Relaxed structures: Ni8As2P

Biaxial strain was applied to Ni8As2P in the (001) plane. Positive strain is tensile. Indices refer to the conventional cell of the ordered crystal (C2/m). The atoms and the rest of the lattice relaxed, so that the only stress is the imposed one.

Ni8As2P (C2/m), relaxed in PBEsol:
{"group": "C2/m", "cell": {"a": 12.681, "b": 3.751, "c": 5.685, "beta": 113.98}, "sites": [["As", "4i", 0.1756, 0.5, 0.6735], ["Ni", "4i", 0.0271, 0.5, 0.8144], ["Ni", "4i", 0.0873, 0, 0.4321], ["Ni", "4i", 0.1653, 0, 0.9375], ["Ni", "4i", 0.1903, 0.5, 0.281], ["P", "2a", 0, 0, 0]]}

Ni8As2P (C2/m), relaxed in r2SCAN+rVV10:
{"group": "C2/m", "cell": {"a": 12.706, "b": 3.746, "c": 5.702, "beta": 114.22}, "sites": [["As", "4i", 0.1747, 0.5, 0.6733], ["Ni", "4i", 0.028, 0.5, 0.8173], ["Ni", "4i", 0.0859, 0, 0.4314], ["Ni", "4i", 0.1659, 0, 0.9382], ["Ni", "4i", 0.1909, 0.5, 0.2841], ["P", "2a", 0, 0, 0]]}

Ni8As2P (C2/m), -1.6% biaxial strain in the (001) plane, relaxed in r2SCAN:
{"group": "C2/m", "cell": {"a": 12.567, "b": 3.694, "c": 5.827, "beta": 114.09}, "sites": [["As", "4i", 0.1746, 0.5, 0.672], ["Ni", "4i", 0.0293, 0.5, 0.8229], ["Ni", "4i", 0.0846, 0, 0.43], ["Ni", "4i", 0.1681, 0, 0.9396], ["Ni", "4i", 0.1905, 0.5, 0.2864], ["P", "2a", 0, 0, 0]]}

Ni8As2P (C2/m), -1.6% biaxial strain in the (001) plane, relaxed in PBEsol:
{"group": "C2/m", "cell": {"a": 12.479, "b": 3.691, "c": 5.799, "beta": 113.98}, "sites": [["As", "4i", 0.1755, 0.5, 0.6715], ["Ni", "4i", 0.0285, 0.5, 0.8198], ["Ni", "4i", 0.0858, 0, 0.4311], ["Ni", "4i", 0.1678, 0, 0.9382], ["Ni", "4i", 0.1895, 0.5, 0.2825], ["P", "2a", 0, 0, 0]]}

Ni8As2P (C2/m), -0.8% biaxial strain in the (001) plane, relaxed in r2SCAN:
{"group": "C2/m", "cell": {"a": 12.669, "b": 3.724, "c": 5.774, "beta": 114.18}, "sites": [["As", "4i", 0.1746, 0.5, 0.6728], ["Ni", "4i", 0.0289, 0.5, 0.821], ["Ni", "4i", 0.0851, 0, 0.4304], ["Ni", "4i", 0.1671, 0, 0.9391], ["Ni", "4i", 0.191, 0.5, 0.2863], ["P", "2a", 0, 0, 0]]}

Ni8As2P (C2/m), -0.8% biaxial strain in the (001) plane, relaxed in PBEsol:
{"group": "C2/m", "cell": {"a": 12.58, "b": 3.721, "c": 5.744, "beta": 114.02}, "sites": [["As", "4i", 0.1756, 0.5, 0.6724], ["Ni", "4i", 0.0279, 0.5, 0.8175], ["Ni", "4i", 0.0864, 0, 0.4317], ["Ni", "4i", 0.1666, 0, 0.9377], ["Ni", "4i", 0.1899, 0.5, 0.282], ["P", "2a", 0, 0, 0]]}

Ni8As2P (C2/m), +0.8% biaxial strain in the (001) plane, relaxed in r2SCAN:
{"group": "C2/m", "cell": {"a": 12.873, "b": 3.784, "c": 5.656, "beta": 114.07}, "sites": [["As", "4i", 0.1746, 0.5, 0.6751], ["Ni", "4i", 0.0274, 0.5, 0.815], ["Ni", "4i", 0.0867, 0, 0.4313], ["Ni", "4i", 0.1646, 0, 0.9391], ["Ni", "4i", 0.1918, 0.5, 0.2847], ["P", "2a", 0, 0, 0]]}

Ni8As2P (C2/m), +0.8% biaxial strain in the (001) plane, relaxed in PBEsol:
{"group": "C2/m", "cell": {"a": 12.783, "b": 3.781, "c": 5.62, "beta": 113.84}, "sites": [["As", "4i", 0.1757, 0.5, 0.6749], ["Ni", "4i", 0.0262, 0.5, 0.8107], ["Ni", "4i", 0.0885, 0, 0.4324], ["Ni", "4i", 0.164, 0, 0.9376], ["Ni", "4i", 0.1906, 0.5, 0.2797], ["P", "2a", 0, 0, 0]]}

Ni8As2P (C2/m), +1.6% biaxial strain in the (001) plane, relaxed in r2SCAN:
{"group": "C2/m", "cell": {"a": 12.976, "b": 3.814, "c": 5.595, "beta": 113.96}, "sites": [["As", "4i", 0.1746, 0.5, 0.6766], ["Ni", "4i", 0.0265, 0.5, 0.8116], ["Ni", "4i", 0.0878, 0, 0.4316], ["Ni", "4i", 0.1633, 0, 0.9396], ["Ni", "4i", 0.1922, 0.5, 0.2837], ["P", "2a", 0, 0, 0]]}

Ni8As2P (C2/m), +1.6% biaxial strain in the (001) plane, relaxed in PBEsol:
{"group": "C2/m", "cell": {"a": 12.885, "b": 3.811, "c": 5.557, "beta": 113.7}, "sites": [["As", "4i", 0.1757, 0.5, 0.6764], ["Ni", "4i", 0.0254, 0.5, 0.8072], ["Ni", "4i", 0.0897, 0, 0.4325], ["Ni", "4i", 0.1628, 0, 0.9381], ["Ni", "4i", 0.1911, 0.5, 0.2785], ["P", "2a", 0, 0, 0]]}

Ni8As2P (C2/m), +1.6% biaxial strain in the (001) plane, relaxed in r2SCAN+rVV10:
{"group": "C2/m", "cell": {"a": 12.912, "b": 3.805, "c": 5.578, "beta": 113.97}, "sites": [["As", "4i", 0.1748, 0.5, 0.6761], ["Ni", "4i", 0.0262, 0.5, 0.8101], ["Ni", "4i", 0.088, 0, 0.4323], ["Ni", "4i", 0.1633, 0, 0.9389], ["Ni", "4i", 0.1917, 0.5, 0.2819], ["P", "2a", 0, 0, 0]]}

Ni8As2P (C2/m), +1.6% biaxial strain in the (001) plane, other dimensions held, relaxed in r2SCAN:
{"group": "C2/m", "cell": {"a": 12.975, "b": 3.814, "c": 5.733, "beta": 114.51}, "sites": [["As", "4i", 0.1736, 0.5, 0.6744], ["Ni", "4i", 0.0285, 0.5, 0.8201], ["Ni", "4i", 0.0859, 0, 0.4295], ["Ni", "4i", 0.1651, 0, 0.9395], ["Ni", "4i", 0.1929, 0.5, 0.289], ["P", "2a", 0, 0, 0]]}

Ni8As2P (C2/m), +1.6% biaxial strain in the (001) plane, other dimensions held, relaxed in PBEsol:
{"group": "C2/m", "cell": {"a": 12.884, "b": 3.811, "c": 5.7, "beta": 114.32}, "sites": [["As", "4i", 0.1745, 0.5, 0.6742], ["Ni", "4i", 0.0271, 0.5, 0.8157], ["Ni", "4i", 0.0876, 0, 0.4309], ["Ni", "4i", 0.1644, 0, 0.938], ["Ni", "4i", 0.1917, 0.5, 0.2838], ["P", "2a", 0, 0, 0]]}
